Relaxed structures: CuGaW2O8

One point defect at a time was put into CuGaW2O8: O vacancy (site 2 of 4); W vacancy (6-fold site); Cu-on-W antisite (6-fold site). The perfect cell has 24 atoms. Its lattice was held, and the atoms relaxed.

A neutral O vacancy (site 2 of 4) in CuGaW2O8 (P2), 24-atom cell, relaxed in PBEsol:
23
Lattice="-4.5446 0 -4.9187 4.6522 0 -4.9271 4.5984 -5.6345 -0.0042" pbc="T T T"
O 1.304 -2.064 -9.05
O 3.517 -3.482 -8.125
W 4.722 -4.614 -7.369
Ga 2.411 -1.928 -7.427
O 1.322 -3.498 -6.721
O 5.913 -3.492 -6.641
O 1.172 -0.674 -6.536
O 3.69 -5.066 -5.85
O 3.511 -2.099 -5.788
O -1.128 -2.119 -5.73
Cu 7.012 -3.805 -4.957
W 0.082 -1.025 -4.96
Cu 2.299 -3.771 -4.933
W 4.534 -0.988 -4.788
O 5.666 -5.07 -4.056
O 1.242 -2.113 -4.12
O 1.018 -5.071 -4.028
O 3.46 -3.513 -3.286
O -0.97 -0.672 -3.33
O 3.51 -0.669 -3.301
W 4.619 -4.595 -2.559
Ga 1.892 -1.517 -2.132
O 3.778 -5.113 -0.933

A neutral Cu-on-W antisite (6-fold site) in CuGaW2O8 (P2), 24-atom cell, spin-polarized, relaxed in PBEsol:
24
Lattice="-4.5446 0 -4.9187 4.6522 0 -4.9271 4.5984 -5.6345 -0.0042" pbc="T T T"
O 1.305 -2.076 -9.047
O 3.479 -3.52 -8.103
Ga 2.38 -1.847 -7.386
W 4.676 -4.683 -7.284
O 1.281 -3.52 -6.67
O 5.887 -3.516 -6.576
O 1.073 -0.652 -6.598
O 3.596 -5.001 -5.806
O -1.192 -2.225 -5.771
O 3.455 -2.076 -5.726
Cu 2.278 -3.66 -4.918
Cu 7.026 -3.66 -4.936
Cu 0.054 -0.959 -4.923
W 4.652 -0.931 -4.927
O 1.299 -2.225 -4.075
O 1.012 -5.031 -4.014
O 5.708 -5.001 -4.048
O 3.571 -0.632 -3.365
O 3.418 -3.516 -3.278
O -0.965 -0.652 -3.248
W 4.628 -4.683 -2.57
Ga 2.326 -1.885 -2.464
O 1.081 -0.632 -1.562
O 3.64 -5.031 -0.914
